Relaxed structures: NiAsP

One point defect at a time was put into NiAsP: P vacancy; Ni vacancy. The perfect cell has 24 atoms. Its lattice was held, and the atoms relaxed.

A neutral P vacancy in NiAsP (Pca21), 24-atom cell, relaxed in PBEsol:
23
Lattice="-5.5513 0 -5.5523 5.5513 0 -5.5523 5.5513 -5.5546 0" pbc="T T T"
P 3.403 -3.477 -8.997
P 0.669 -2.024 -9.019
Ni 2.717 -1.47 -8.3
Ni 5.432 -4.069 -8.239
As 7.678 -4.809 -7.654
As -0.703 -0.696 -7.665
As 2.034 -4.777 -7.624
P -0.695 -3.458 -6.24
P 4.844 -3.458 -6.172
P 2.07 -2.034 -6.198
Ni 0.013 -1.423 -5.567
Ni 8.372 -4.062 -5.523
Ni 2.798 -4.04 -5.505
Ni 5.628 -1.449 -5.53
As 6.225 -4.807 -4.857
As -2.115 -0.682 -4.863
As 3.46 -0.707 -4.91
As 0.636 -4.734 -4.838
P 3.387 -3.394 -3.432
Ni 5.461 -3.993 -2.772
Ni 2.704 -1.389 -2.721
As -0.185 -1.57 -2.511
P 2.115 -2.05 -0.664

A neutral Ni vacancy in NiAsP (Pca21), 24-atom cell, relaxed in PBEsol:
23
Lattice="-5.5513 0 -5.5523 5.5513 0 -5.5523 5.5513 -5.5546 0" pbc="T T T"
P 3.439 -3.471 -9.008
P 0.668 -2.082 -8.999
Ni 5.485 -4.081 -8.304
Ni 2.708 -1.463 -8.299
As 2.115 -4.814 -7.675
As 7.651 -4.806 -7.671
As -0.701 -0.825 -7.542
P -0.658 -3.423 -6.324
P 4.89 -3.476 -6.23
P 2.058 -2.11 -6.212
Ni 2.831 -4.075 -5.535
Ni 8.398 -4.066 -5.542
Ni 5.614 -1.455 -5.525
As 6.194 -4.901 -4.884
As 0.653 -4.772 -4.893
As -2.051 -0.685 -4.905
As 3.434 -0.726 -4.889
P 3.446 -3.478 -3.459
P 0.715 -2.079 -3.498
Ni 5.5 -4.108 -2.783
Ni 2.719 -1.469 -2.753
As -0.667 -0.761 -2.127
P 2.117 -2.064 -0.664
